Relaxed structures: ScMnAsO

In ScMnAsO, one Sc atom in 8 was replaced by Cd or Hf. All runs used one cell of 32 atoms, in which the atoms and the lattice relaxed.

ScMnAsO (P4/nmm), spin-polarized, relaxed in PBEsol:
{"group": "P4/nmm", "origin": 2, "cell": {"a": 3.667, "c": 8.133}, "sites": [["As", "2c", 0.25, 0.25, 0.8174], ["Mn", "2a", 0.25, 0.75, 0], ["O", "2b", 0.25, 0.75, 0.5], ["Sc", "2c", 0.25, 0.25, 0.3774]]}

Cd substituting for Sc in ScMnAsO (P4/nmm), 1 in 8, spin-polarized, relaxed in PBEsol:
{"group": "I4mm", "cell": {"a": 7.426, "c": 16.201}, "sites": [["As", "2a", 0, 0, 0.4057], ["As", "2a", 0, 0, 0.9151], ["As", "4b", 0, 0.5, 0.4117], ["As", "8c", 0.2404, 0.2404, 0.5907], ["Cd", "2a", 0, 0, 0.159], ["Mn", "8d", 0, 0.247, 0.497], ["Mn", "8d", 0, 0.2514, 0.0046], ["O", "8d", 0, 0.2486, 0.7531], ["O", "8d", 0, 0.2571, 0.2506], ["Sc", "2a", 0, 0, 0.6946], ["Sc", "4b", 0, 0.5, 0.1932], ["Sc", "8c", 0.2445, 0.2445, 0.308]]}

Hf substituting for Sc in ScMnAsO (P4/nmm), 1 in 8, spin-polarized, relaxed in PBEsol:
{"group": "I4mm", "cell": {"a": 7.321, "c": 16.189}, "sites": [["As", "2a", 0, 0, 0.4088], ["As", "2a", 0, 0, 0.9078], ["As", "4b", 0, 0.5, 0.4082], ["As", "8c", 0.2499, 0.2499, 0.0923], ["Hf", "2a", 0, 0, 0.1832], ["Mn", "8d", 0, 0.2492, 0.0002], ["Mn", "8d", 0, 0.2508, 0.5005], ["O", "8d", 0, 0.2463, 0.2487], ["O", "8d", 0, 0.2514, 0.7502], ["Sc", "2a", 0, 0, 0.6887], ["Sc", "4b", 0, 0.5, 0.1868], ["Sc", "8c", 0.2485, 0.2485, 0.8135]]}
